Orthorhombic LaWB4 from first principles

This crystal was modelled from ThWB4 (Cmmm) by replacing Th by La.

The geometry is from r2SCAN (our DFT code, 500 eV cutoff) under symmetry constraints. Single-point runs followed with revTPSS (VASP). Values from PBEsol (our DFT code) and the machine-learned potential PET-MAD-S 1.6 follow a separate relaxation.

Computing times, on virtual CPUs of a shared Intel Xeon (Granite Rapids) server
Method | k-points | One run
r2SCAN (our DFT code) | 5×5×8 | 89 s on 1 CPU
r2SCAN (VASP) | 5×5×8 | not given
PBEsol (our DFT code) | 5×5×8 | 60 s on 1 CPU
revTPSS (VASP) | 5×5×8 | not given
PET-MAD-S 1.6 | n/a | under 1 s on 1 CPU
One run is the wall time to compute the 12-atom cell from scratch, at fixed geometry with those k-points, plus any analysis of its bands, orbitals and charges, which differs between methods.

The density of states is a broadened average over interpolated bands, and can be 20% or more from the value at the Fermi level itself.

data_LaWB4
_symmetry_space_group_name_H-M 'Cmmm'
_symmetry_Int_Tables_number 65
_cell_length_a 7.619
_cell_length_b 9.757
_cell_length_c 3.746
_cell_angle_alpha 90
_cell_angle_beta 90
_cell_angle_gamma 90
loop_
_atom_site_label
_atom_site_fract_x
_atom_site_fract_y
_atom_site_fract_z
B1 0.2201 0.1541 0.5
B2 0.3626 0 0.5
B3 0 0.0893 0.5
W1 0.1642 0 0
La1 0 0.3021 0

Method | Formation energy (eV/atom) | Volume per atom (Å³) | Bulk modulus (GPa) | Density of states within 0.4 eV of E_F (states/eV per atom)
r2SCAN | −0.485 | 11.60 | n/a | 0.09
PBEsol | −0.494 | 11.32 | n/a | 0.15
PET-MAD-S 1.6 | −0.520 | 11.42 | 183 | n/a
revTPSS | n/a | n/a | n/a | 0.13

It has no band gap in r2SCAN, and the states at the Fermi level are mainly W d and La d.

At 0 K, PET-MAD-S 1.6 finds no imaginary vibration in a supercell of 24 atoms.